Relaxed structures: Fe2PtNi

In Fe2PtNi, every Fe atom was replaced by Co, Cu or Ru. Each began in the structure of Fe2PtNi, and the atoms and the lattice relaxed within its symmetry.

Co2PtNi (Cmmm), spin-polarized, relaxed in PBE (VASP):
{"group": "Cmmm", "cell": {"a": 5.119, "b": 7.354, "c": 2.618}, "sites": [["Co", "4e", 0.25, 0.25, 0], ["Ni", "2c", 0, 0.5, 0.5], ["Pt", "2d", 0, 0, 0.5]]}

Ru2PtNi (Cmmm), held on the lattice of Fe2PtNi, spin-polarized, relaxed in PBE (VASP):
{"group": "Cmmm", "cell": {"a": 5.204, "b": 7.406, "c": 2.654}, "sites": [["Ni", "2c", 0, 0.5, 0.5], ["Pt", "2d", 0, 0, 0.5], ["Ru", "4e", 0.25, 0.25, 0]]}
